Relaxed structures: Nb2Ru6B

In Nb2Ru6B, one Nb atom in 8 was replaced by Ti, Ta or W. All runs used one cell of 36 atoms, in which the atoms and the lattice relaxed.

Nb2Ru6B (Fm-3m), relaxed in r2SCAN+SOC:
{"group": "Fm-3m", "cell": {"a": 7.901}, "sites": [["B", "4a", 0, 0, 0], ["Nb", "8c", 0.25, 0.25, 0.25], ["Ru", "24e", 0, 0, 0.2601]]}

Nb2Ru6B (Fm-3m), relaxed in HSE06:
{"group": "Fm-3m", "cell": {"a": 7.856}, "sites": [["B", "4a", 0, 0, 0], ["Nb", "8c", 0.25, 0.25, 0.25], ["Ru", "24e", 0, 0, 0.2602]]}

Nb2Ru6B (Fm-3m), relaxed in HISS:
{"group": "Fm-3m", "cell": {"a": 7.829}, "sites": [["B", "4a", 0, 0, 0], ["Nb", "8c", 0.25, 0.25, 0.25], ["Ru", "24e", 0, 0, 0.2597]]}

Ti substituting for Nb in Nb2Ru6B (Fm-3m), 1 in 8, relaxed in r2SCAN:
{"group": "P-43m", "cell": {"a": 7.894}, "sites": [["B", "4e", 0.2508, 0.2508, 0.7492], ["Nb", "1a", 0, 0, 0], ["Nb", "3c", 0, 0.5, 0.5], ["Nb", "3d", 0, 0, 0.5], ["Ru", "12i", 0.0103, 0.2498, 0.2498], ["Ru", "12i", 0.2501, 0.2501, 0.4891], ["Ti", "1b", 0.5, 0.5, 0.5]]}

Ti substituting for Nb in Nb2Ru6B (Fm-3m), 1 in 8, relaxed in PBEsol:
{"group": "P-43m", "cell": {"a": 7.854}, "sites": [["B", "4e", 0.2507, 0.2507, 0.7493], ["Nb", "1a", 0, 0, 0], ["Nb", "3c", 0, 0.5, 0.5], ["Nb", "3d", 0, 0, 0.5], ["Ru", "12i", 0.0105, 0.2499, 0.2499], ["Ru", "12i", 0.2501, 0.2501, 0.4889], ["Ti", "1b", 0.5, 0.5, 0.5]]}

Ti substituting for Nb in Nb2Ru6B (Fm-3m), 1 in 8, relaxed in r2SCAN+SOC:
{"group": "P-43m", "cell": {"a": 7.894}, "sites": [["B", "4e", 0.2508, 0.2508, 0.7492], ["Nb", "1a", 0, 0, 0], ["Nb", "3c", 0, 0.5, 0.5], ["Nb", "3d", 0, 0, 0.5], ["Ru", "12i", 0.0103, 0.2498, 0.2498], ["Ru", "12i", 0.2501, 0.2501, 0.4891], ["Ti", "1b", 0.5, 0.5, 0.5]]}

Ti substituting for Nb in Nb2Ru6B (Fm-3m), 1 in 8, relaxed in HSE06:
{"group": "P-43m", "cell": {"a": 7.848}, "sites": [["B", "4e", 0.2507, 0.2507, 0.7493], ["Nb", "1a", 0, 0, 0], ["Nb", "3c", 0, 0.5, 0.5], ["Nb", "3d", 0, 0, 0.5], ["Ru", "12i", 0.0102, 0.2498, 0.2498], ["Ru", "12i", 0.25, 0.25, 0.4893], ["Ti", "1b", 0.5, 0.5, 0.5]]}

Ta substituting for Nb in Nb2Ru6B (Fm-3m), 1 in 8, relaxed in r2SCAN:
{"group": "P-43m", "cell": {"a": 7.9}, "sites": [["B", "4e", 0.2496, 0.2496, 0.7504], ["Nb", "1a", 0, 0, 0], ["Nb", "3c", 0, 0.5, 0.5], ["Nb", "3d", 0, 0, 0.5], ["Ru", "12i", 0.0104, 0.2501, 0.2501], ["Ru", "12i", 0.2502, 0.2502, 0.4902], ["Ta", "1b", 0.5, 0.5, 0.5]]}

Ta substituting for Nb in Nb2Ru6B (Fm-3m), 1 in 8, relaxed in PBEsol:
{"group": "P-43m", "cell": {"a": 7.861}, "sites": [["B", "4e", 0.2497, 0.2497, 0.7503], ["Nb", "1a", 0, 0, 0], ["Nb", "3c", 0, 0.5, 0.5], ["Nb", "3d", 0, 0, 0.5], ["Ru", "12i", 0.0106, 0.2501, 0.2501], ["Ru", "12i", 0.2501, 0.2501, 0.4899], ["Ta", "1b", 0.5, 0.5, 0.5]]}

Ta substituting for Nb in Nb2Ru6B (Fm-3m), 1 in 8, relaxed in r2SCAN+SOC:
{"group": "P-43m", "cell": {"a": 7.901}, "sites": [["B", "4e", 0.2496, 0.2496, 0.7504], ["Nb", "1a", 0, 0, 0], ["Nb", "3c", 0, 0.5, 0.5], ["Nb", "3d", 0, 0, 0.5], ["Ru", "12i", 0.0104, 0.2501, 0.2501], ["Ru", "12i", 0.2503, 0.2503, 0.4902], ["Ta", "1b", 0.5, 0.5, 0.5]]}

Ta substituting for Nb in Nb2Ru6B (Fm-3m), 1 in 8, relaxed in HSE06:
{"group": "P-43m", "cell": {"a": 7.856}, "sites": [["B", "4e", 0.2497, 0.2497, 0.7503], ["Nb", "1a", 0, 0, 0], ["Nb", "3c", 0, 0.5, 0.5], ["Nb", "3d", 0, 0, 0.5], ["Ru", "12i", 0.0103, 0.2501, 0.2501], ["Ru", "12i", 0.2501, 0.2501, 0.4901], ["Ta", "1b", 0.5, 0.5, 0.5]]}

W substituting for Nb in Nb2Ru6B (Fm-3m), 1 in 8, relaxed in r2SCAN:
{"group": "P-43m", "cell": {"a": 7.892}, "sites": [["B", "4e", 0.249, 0.249, 0.751], ["Nb", "1a", 0, 0, 0], ["Nb", "3c", 0, 0.5, 0.5], ["Nb", "3d", 0, 0, 0.5], ["Ru", "12i", 0.0106, 0.2507, 0.2507], ["Ru", "12i", 0.2526, 0.2526, 0.4908], ["W", "1b", 0.5, 0.5, 0.5]]}

W substituting for Nb in Nb2Ru6B (Fm-3m), 1 in 8, relaxed in PBEsol:
{"group": "P-43m", "cell": {"a": 7.853}, "sites": [["B", "4e", 0.2489, 0.2489, 0.7511], ["Nb", "1a", 0, 0, 0], ["Nb", "3c", 0, 0.5, 0.5], ["Nb", "3d", 0, 0, 0.5], ["Ru", "12i", 0.0109, 0.2507, 0.2507], ["Ru", "12i", 0.2525, 0.2525, 0.4906], ["W", "1b", 0.5, 0.5, 0.5]]}

W substituting for Nb in Nb2Ru6B (Fm-3m), 1 in 8, relaxed in r2SCAN+SOC:
{"group": "P-43m", "cell": {"a": 7.892}, "sites": [["B", "4e", 0.2489, 0.2489, 0.7511], ["Nb", "1a", 0, 0, 0], ["Nb", "3c", 0, 0.5, 0.5], ["Nb", "3d", 0, 0, 0.5], ["Ru", "12i", 0.0105, 0.2507, 0.2507], ["Ru", "12i", 0.2527, 0.2527, 0.4908], ["W", "1b", 0.5, 0.5, 0.5]]}

W substituting for Nb in Nb2Ru6B (Fm-3m), 1 in 8, relaxed in HSE06:
{"group": "P-43m", "cell": {"a": 7.847}, "sites": [["B", "4e", 0.2491, 0.2491, 0.7509], ["Nb", "1a", 0, 0, 0], ["Nb", "3c", 0, 0.5, 0.5], ["Nb", "3d", 0, 0, 0.5], ["Ru", "12i", 0.0106, 0.2507, 0.2507], ["Ru", "12i", 0.2524, 0.2524, 0.4906], ["W", "1b", 0.5, 0.5, 0.5]]}

W substituting for Nb in Nb2Ru6B (Fm-3m), 1 in 8, relaxed in HISS:
{"group": "P-43m", "cell": {"a": 7.821}, "sites": [["B", "4e", 0.2492, 0.2492, 0.7509], ["Nb", "1a", 0, 0, 0], ["Nb", "3c", 0, 0.5, 0.5], ["Nb", "3d", 0, 0, 0.5], ["Ru", "12i", 0.0101, 0.2507, 0.2507], ["Ru", "12i", 0.2524, 0.2524, 0.4911], ["W", "1b", 0.5, 0.5, 0.5]]}
